Relaxed structures: NbMoN2

Biaxial strain was applied to NbMoN2 in the (11-20) plane. Positive strain is tensile. The atoms and the rest of the lattice relaxed, so that the only stress is the imposed one.

NbMoN2 (P-3m1), +1% biaxial strain in the (11-20) plane, relaxed in PBEsol (VASP):
{"group": "C2/m", "cell": {"a": 5.019, "b": 2.848, "c": 5.772, "beta": 90.0}, "sites": [["Mo", "2c", 0, 0, 0.5], ["N", "4i", 0.1688, 0.5, 0.255], ["Nb", "2a", 0, 0, 0]]}

NbMoN2 (P-3m1), +2% biaxial strain in the (11-20) plane, relaxed in PBEsol (VASP):
{"group": "C2/m", "cell": {"a": 5.069, "b": 2.826, "c": 5.829, "beta": 90.0}, "sites": [["Mo", "2c", 0, 0, 0.5], ["N", "4i", 0.171, 0.5, 0.2553], ["Nb", "2a", 0, 0, 0]]}

NbMoN2 (P-3m1), +3% biaxial strain in the (11-20) plane, relaxed in PBEsol (VASP):
{"group": "C2/m", "cell": {"a": 5.118, "b": 2.806, "c": 5.886, "beta": 90.0}, "sites": [["Mo", "2c", 0, 0, 0.5], ["N", "4i", 0.1729, 0.5, 0.2556], ["Nb", "2a", 0, 0, 0]]}

NbMoN2 (P-3m1), +3% biaxial strain in the (11-20) plane, other dimensions held, relaxed in PBEsol (VASP):
{"group": "C2/m", "cell": {"a": 5.118, "b": 2.869, "c": 5.886, "beta": 90.0}, "sites": [["Mo", "2c", 0, 0, 0.5], ["N", "4i", 0.1699, 0.5, 0.2553], ["Nb", "2a", 0, 0, 0]]}
